Crystal record: TiZrSn2Bi2 (P4mm)

TiZrSn2Bi2 was modelled from HfZrSn2Sb2 (P4mm) by replacing Hf by Ti, then replacing Sb by Bi.

The geometry is from r2SCAN (our DFT code, 500 eV cutoff) under symmetry constraints. Values from the hybrid HSE06 (our DFT code), PBEsol (our DFT code) and the machine-learned potential PET-MAD-S 1.6 follow a separate relaxation.

Computing times, on virtual CPUs of a shared AMD EPYC server
Method | k-points | One run
r2SCAN (our DFT code) | 10×10×5 | 82 s on 1 CPU
r2SCAN (VASP) | 10×10×5 | not given
PBEsol (our DFT code) | 10×10×5 | 48 s on 1 CPU
r2SCAN+D3(BJ)-ATM (our DFT code) | 10×10×5 | 47 s on 1 CPU
HSE06 (our DFT code) | 8×8×4 | 82 s on 4 CPUs
PET-MAD-S 1.6 | n/a | under 1 s on 1 CPU
PBEsol+DMFT (w2dynamics) | 8×8×4 | not given
One run is the wall time to compute the 6-atom cell from scratch, at fixed geometry with those k-points, plus any analysis of its bands, orbitals and charges, which differs between methods. DMFT's k-points and times are for primitive cells, which can have fewer atoms, and one run covers its bands and all the iterations of its loop.

HSE06 tends to make a metal's bands too wide and its moments too large, so a GGA is often nearer to measurement. The density of states is a broadened average over interpolated bands, and can be 20% or more from the value at the Fermi level itself.

The crystal is tetragonal (P4mm). Its primitive cell in POSCAR format:
TiZrSn2Bi2
1.0
4.062 0 0
0 4.062 0
0 0 8.7599
Zr Sn Bi Ti
1 2 2 1
Direct
0.5 0.5 0.4738
0.5 0 0.7403
0 0.5 0.7403
0 0 0.3453
0.5 0.5 0.1051
0 0 0.99

Property | r2SCAN | HSE06 | PBEsol | PET-MAD-S 1.6
Formation energy (eV/atom) | −0.269 | −0.284 | −0.323 | −0.285
Volume per atom (Å³) | 24.09 | 23.67 | 23.39 | 24.00
Bulk modulus (GPa) | n/a | 89 | 87 | 83
Density of states at E_F (states/eV per atom) | 0.50 | 0.40 | 0.52 | n/a
Shear modulus (GPa) | n/a | 59 | 57 | 45
Debye temperature from elasticity (K) | n/a | 289 | 284 | 254
Highest phonon at Γ (cm⁻¹) | 212 | 222 | 223 | 211

It has no band gap in r2SCAN, and the states at the Fermi level are mainly Ti d and Zr d. It has none in HSE06 either. Dynamical mean-field theory (PBEsol+DMFT in w2dynamics; U = 3.7 eV and J = 0.57 eV on Ti d) describes the paramagnet at 600 K. Such results depend on U and J. The paramagnet is a Fermi liquid. It has a mass enhancement of 1.1 and no large unscreened d moment.

At 0 K, r2SCAN finds no imaginary vibration at the zone centre.